Computed properties of Cs4Ca2TeS3 (Cm)

This crystal was built from Cs2CaSe2 (Ibam) by replacing Se by Te, then replacing 75% of the Te by S in an ordered pattern.

The DFT code relaxed the cell in HSE06, with the DFT code's soft PAW datasets, plane waves to 420 eV, Gaussian smearing of 0.02 eV. A copy was also relaxed with r2SCAN and the machine-learned potential PET-OMat-S.

Computing times, on virtual CPUs of a shared AMD EPYC server
Method | k-points | One run
HSE06 | 4×4×4 | 72 s on 4 CPUs
r2SCAN | 4×4×4 | 1.8 min on 1 CPU
HSE12 | 2×2×2 | 56 s on 1 CPU
PET-OMat-S | n/a | under 1 s on 1 CPU
One run is the wall time to compute the 10-atom cell from scratch, at fixed geometry with those k-points, plus any analysis of its bands, orbitals and charges, which differs between methods. Semilocal runs correct the energies, forces and stresses of HSE12 for a coarse k-mesh, and a single run's time leaves them out.

Spin-orbit coupling is left out of the properties listed below, though the crystal holds Te. The formation energy's elemental references include the S8 molecule.

{"space_group": "Cm (No. 8)", "abc_angstrom": [15.921, 7.311, 8.024], "angles": [90, 117.4, 90], "sites": [["Ca", "4b", 0.0093, 0.2569, 0.0183], ["S", "2a", 0.6033, 0, 0.9125], ["S", "2a", 0.4067, 0, 0.1073], ["Te", "2a", 0.89, 0, 0.69], ["S", "2a", 0.0987, 0, 0.2887], ["Cs", "2a", 0.8443, 0, 0.1806], ["Cs", "2a", 0.1646, 0, 0.7904], ["Cs", "2a", 0.6275, 0, 0.51], ["Cs", "2a", 0.3462, 0, 0.4838]]}

Property | HSE06 | r2SCAN | PET-OMat-S
Band gap (eV) | 3.21 | 2.91 | n/a
Formation energy (eV/atom) | −1.509 | −1.639 | −1.400
Volume per atom (Å³) | 41.46 | 41.19 | 42.06
Harmonic-mean electron mass (m_e) | n/a | 0.346 | n/a
Harmonic-mean hole mass (m_e) | n/a | 1.40 | n/a

In HSE06 the gap is indirect.

At 0 K, HSE06 finds a vibration that is very soft or unstable, though r2SCAN finds no imaginary vibration at the zone centre. Its HSE06 energy of mixing from Cs2CaTe2 and Cs2CaS2 in the Ibam structure is +5 meV/atom.